Relaxed structures: Mg2TaPd9

One point defect at a time was put into Mg2TaPd9: Pd vacancy (site 3 of 4); Pd vacancy (site 4 of 4); H interstitial. The perfect cell has 24 atoms. Its lattice was held, and the atoms relaxed.

A neutral Pd vacancy (site 3 of 4) in Mg2TaPd9 (P4/mmm), 24-atom cell, relaxed in r2SCAN:
{"group": "I4mm", "cell": {"a": 5.55, "c": 23.714}, "sites": [["Mg", "4b", 0, 0.5, 0.1679], ["Mg", "4b", 0, 0.5, 0.3315], ["Pd", "2a", 0, 0, 0.0009], ["Pd", "2a", 0, 0, 0.3347], ["Pd", "2a", 0, 0, 0.5], ["Pd", "2a", 0, 0, 0.6643], ["Pd", "2a", 0, 0, 0.8351], ["Pd", "8c", 0.2485, 0.2485, 0.2489], ["Pd", "8c", 0.2493, 0.2493, 0.0812], ["Pd", "8c", 0.2498, 0.2498, 0.9199], ["Ta", "4b", 0, 0.5, 0.0006]]}

A neutral Pd vacancy (site 3 of 4) in Mg2TaPd9 (P4/mmm), 24-atom cell, relaxed in PBEsol:
{"group": "I4mm", "cell": {"a": 5.517, "c": 23.537}, "sites": [["Mg", "4b", 0, 0.5, 0.1678], ["Mg", "4b", 0, 0.5, 0.3318], ["Pd", "2a", 0, 0, 0.0009], ["Pd", "2a", 0, 0, 0.3346], ["Pd", "2a", 0, 0, 0.4997], ["Pd", "2a", 0, 0, 0.6648], ["Pd", "2a", 0, 0, 0.8347], ["Pd", "8c", 0.2484, 0.2484, 0.2491], ["Pd", "8c", 0.2495, 0.2495, 0.9195], ["Pd", "8c", 0.2496, 0.2496, 0.0814], ["Ta", "4b", 0, 0.5, 0.0006]]}

A neutral Pd vacancy (site 4 of 4) in Mg2TaPd9 (P4/mmm), 24-atom cell, relaxed in r2SCAN:
23
Lattice="-3.9246 3.9246 0 -3.9246 -3.9246 0 3.9246 0 11.8571" pbc="T T T"
Ta -3.925 0.015 0
Ta -3.925 3.909 0
Pd -5.757 -1.962 0.069
Pd -2.093 -1.962 0.069
Pd -5.887 0 1.914
Pd -1.962 0 1.914
Pd -3.925 1.962 1.874
Pd -1.963 -1.962 3.857
Pd -1.961 1.962 3.857
Mg -3.925 -0.034 3.952
Mg 0 0.034 3.952
Pd -3.925 -1.962 5.895
Pd -5.887 0 5.906
Pd -1.962 0 5.906
Pd -3.925 1.962 5.912
Mg -3.925 0.013 7.858
Mg 0 -0.013 7.858
Pd -1.988 -1.962 7.959
Pd -1.937 1.962 7.959
Pd 0 -1.962 9.938
Pd -1.962 0 9.986
Pd 1.962 0 9.986
Pd 0 1.962 10.037

A neutral Pd vacancy (site 4 of 4) in Mg2TaPd9 (P4/mmm), 24-atom cell, relaxed in PBEsol:
23
Lattice="-3.9014 3.9014 0 -3.9014 -3.9014 0 3.9014 0 11.7686" pbc="T T T"
Ta -3.901 0.012 0.007
Ta -3.901 3.889 0.007
Pd -5.75 -1.951 0.059
Pd -2.052 -1.951 0.059
Pd -5.852 0 1.904
Pd -1.951 0 1.904
Pd -3.901 1.951 1.876
Pd -1.941 -1.951 3.842
Pd -1.96 1.951 3.842
Mg -3.901 -0.045 3.912
Mg 0 0.045 3.912
Pd -3.901 -1.951 5.856
Pd -5.852 0 5.862
Pd -1.951 0 5.862
Pd -3.901 1.951 5.868
Mg -3.901 0.009 7.807
Mg 0 -0.009 7.807
Pd -1.967 -1.951 7.892
Pd -1.934 1.951 7.892
Pd 0 -1.951 9.87
Pd -1.951 0 9.903
Pd 1.951 0 9.903
Pd 0 1.951 9.942

A neutral H interstitial in Mg2TaPd9 (P4/mmm), 24-atom cell, relaxed in r2SCAN:
{"group": "I4/mmm", "cell": {"a": 5.55, "c": 23.714}, "sites": [["H", "2a", 0, 0, 0], ["Mg", "8g", 0, 0.5, 0.0822], ["Pd", "4e", 0, 0, 0.086], ["Pd", "4e", 0, 0, 0.25], ["Pd", "4e", 0, 0, 0.4144], ["Pd", "8h", 0.2478, 0.2478, 0.5], ["Pd", "16m", 0.2499, 0.2499, 0.3302], ["Ta", "4d", 0, 0.5, 0.25]]}

A neutral H interstitial in Mg2TaPd9 (P4/mmm), 24-atom cell, relaxed in PBEsol:
{"group": "I4/mmm", "cell": {"a": 5.517, "c": 23.537}, "sites": [["H", "2a", 0, 0, 0], ["Mg", "8g", 0, 0.5, 0.0824], ["Pd", "4e", 0, 0, 0.0859], ["Pd", "4e", 0, 0, 0.25], ["Pd", "4e", 0, 0, 0.4145], ["Pd", "8h", 0.2477, 0.2477, 0.5], ["Pd", "16m", 0.2499, 0.2499, 0.3304], ["Ta", "4d", 0, 0.5, 0.25]]}
